Relaxed structures: MgZnSe2

One point defect at a time was put into MgZnSe2: Zn vacancy (site 1 of 3); Mg-on-Zn antisite (site 3 of 3); O interstitial. The perfect cell has 24 atoms. Its lattice was held, and the atoms relaxed.

A neutral Zn vacancy (site 1 of 3) in MgZnSe2 (Cm), 24-atom cell, spin-polarized, relaxed in r2SCAN:
23
Lattice="0.001 4.0994 6.6843 -0.001 4.0993 -6.6843 -10.7227 -2.0497 -0.0015" pbc="T T T"
Mg -9.552 4.105 -3.357
Mg -5.869 2.045 -3.332
Zn -2.388 4.125 -3.234
Se -8.316 2.011 -2.631
Se -1.265 2.049 -2.497
Se -1.234 6.146 -2.454
Se -4.674 4.099 -2.401
Mg -8.409 2.097 -0.071
Zn -1.146 2.038 -0.048
Mg -8.338 6.099 -0.035
Zn -4.7 0.044 0.068
Zn -4.681 4.064 0.067
Se -9.782 4.111 0.614
Se -9.583 -0.009 0.765
Se -5.948 2.063 0.785
Se -5.836 6.145 0.779
Se -2.42 0.204 0.98
Se -2.405 3.888 0.977
Mg -9.612 4.093 3.162
Mg -5.876 2.058 3.362
Zn -2.379 4.07 3.45
Se -8.315 2.089 4.086
Se -4.66 4.104 4.287

A neutral Zn vacancy (site 1 of 3) in MgZnSe2 (Cm), 24-atom cell, spin-polarized, relaxed in PBEsol (doubtful):
23
Lattice="0.0015 4.0806 6.6473 -0.0015 4.0807 -6.6473 -10.705 -2.0404 -0.0023" pbc="T T T"
Se -2.352 4.136 -5.747
Mg -5.866 2.04 -3.328
Mg -9.63 4.079 -3.294
Zn -2.359 4.143 -3.294
Se -8.306 2.018 -2.584
Se -1.312 2.044 -2.465
Se -4.635 4.074 -2.41
Se -1.309 6.123 -2.347
Zn -4.628 0.011 0.042
Zn -1.253 2.043 -0.005
Mg -8.373 2.075 -0.017
Zn -4.61 4.071 0.048
Mg -8.355 6.074 -0.008
Se -9.776 4.077 0.67
Se -5.829 6.116 0.74
Se -9.639 -0.008 0.778
Se -5.856 2.047 0.755
Se -2.331 4.04 0.899
Mg -9.615 4.075 3.213
Mg -5.858 2.042 3.341
Zn -2.354 4.025 3.353
Se -8.303 2.055 4.071
Se -4.629 4.089 4.235

A neutral Mg-on-Zn antisite (site 3 of 3) in MgZnSe2 (Cm), 24-atom cell, relaxed in r2SCAN:
24
Lattice="0.001 4.0994 6.6843 -0.001 4.0993 -6.6843 -10.7227 -2.0497 -0.0015" pbc="T T T"
Se -2.389 4.099 -5.883
Mg -5.913 2.048 -3.334
Mg -9.575 4.117 -3.334
Mg -2.394 4.098 -3.315
Se -8.335 2.043 -2.554
Se -1.248 1.993 -2.456
Se -1.246 6.206 -2.459
Se -4.75 4.096 -2.409
Zn -4.699 -0.002 -0.027
Mg -8.341 2.048 -0.003
Zn -1.256 2.043 0.002
Zn -4.708 4.101 0.041
Mg -8.339 6.151 0.006
Zn -1.257 6.156 -0.003
Se -9.645 0.002 0.795
Se -5.87 2.037 0.774
Se -9.644 4.098 0.787
Se -5.869 6.161 0.783
Se -2.375 4.1 0.858
Mg -5.891 2.05 3.341
Mg -9.585 4.083 3.341
Zn -2.378 4.1 3.346
Se -8.298 2.058 4.141
Se -4.668 4.101 4.203

A neutral Mg-on-Zn antisite (site 3 of 3) in MgZnSe2 (Cm), 24-atom cell, relaxed in PBEsol (doubtful: it relaxed to a cell whose proportions differ from the given one's by over 8%):
24
Lattice="0.0015 4.0806 6.6473 -0.0015 4.0807 -6.6473 -10.705 -2.0404 -0.0023" pbc="T T T"
Se -2.389 4.08 -5.858
Mg -5.898 2.038 -3.316
Mg -9.563 4.101 -3.311
Mg -2.389 4.079 -3.297
Se -8.317 2.032 -2.546
Se -1.252 1.975 -2.437
Se -4.737 4.077 -2.383
Se -1.249 6.186 -2.442
Zn -4.686 -0.002 -0.029
Mg -8.326 2.038 0.004
Zn -1.264 2.034 0.003
Mg -8.324 6.124 0.015
Zn -1.266 6.128 -0.002
Zn -4.695 4.083 0.05
Se -9.649 0.003 0.785
Se -5.85 2.026 0.758
Se -9.648 4.079 0.774
Se -5.849 6.135 0.769
Se -2.372 4.081 0.852
Mg -5.871 2.04 3.319
Mg -9.576 4.062 3.324
Zn -2.372 4.082 3.321
Se -8.274 2.05 4.114
Se -4.644 4.083 4.18

A neutral O interstitial in MgZnSe2 (Cm), 24-atom cell, relaxed in r2SCAN:
25
Lattice="0.001 4.0994 6.6843 -0.001 4.0993 -6.6843 -10.7227 -2.0497 -0.0015" pbc="T T T"
Se -2.284 4.139 -5.824
Mg -9.291 4.093 -3.566
Zn -2.318 4.29 -3.332
Mg -5.826 2.084 -3.244
Se -1.271 2.16 -2.62
Se -1.073 6.242 -2.476
Se -8.256 2.002 -2.436
Se -4.599 4.171 -2.433
Zn -1.575 2.321 -0.258
Zn -4.655 0.062 0.025
Zn -4.691 4.202 0.015
Zn -1.065 6.19 -0.014
Mg -8.233 1.735 0.18
Mg -8.272 6.312 0.202
Se -5.747 2.11 0.832
Se -9.468 3.927 0.798
Se -10.492 -0.775 0.916
Se -2.388 4.259 0.877
Se -5.775 6.226 0.861
O -8.614 0.012 1.111
Mg -9.507 4.081 3.339
Mg -5.863 2.113 3.412
Zn -2.293 4.099 3.376
Se -8.264 2.062 4.271
Se -4.569 4.13 4.268

A neutral O interstitial in MgZnSe2 (Cm), 24-atom cell, relaxed in PBEsol (doubtful: it relaxed to a cell whose proportions differ from the given one's by over 8%):
25
Lattice="0.0015 4.0806 6.6473 -0.0015 4.0807 -6.6473 -10.705 -2.0404 -0.0023" pbc="T T T"
Se -2.268 4.103 -5.785
Mg -9.274 4.064 -3.558
Zn -2.315 4.274 -3.31
Mg -5.813 2.081 -3.224
Se -1.275 2.151 -2.62
Se -1.061 6.207 -2.467
Se -8.237 1.989 -2.412
Se -4.578 4.162 -2.416
Zn -1.559 2.345 -0.273
Zn -4.642 0.091 0.016
Zn -4.68 4.198 0.014
Zn -1.062 6.153 -0.016
Mg -8.231 1.697 0.198
Mg -8.258 6.295 0.218
Se -5.735 2.118 0.819
Se -9.453 3.914 0.773
Se -5.744 6.221 0.846
Se -10.551 -0.828 0.915
Se -2.39 4.249 0.877
O -8.614 -0.021 1.119
Mg -9.49 4.064 3.312
Mg -5.861 2.111 3.398
Zn -2.276 4.072 3.358
Se -4.54 4.116 4.241
Se -8.257 2.047 4.255
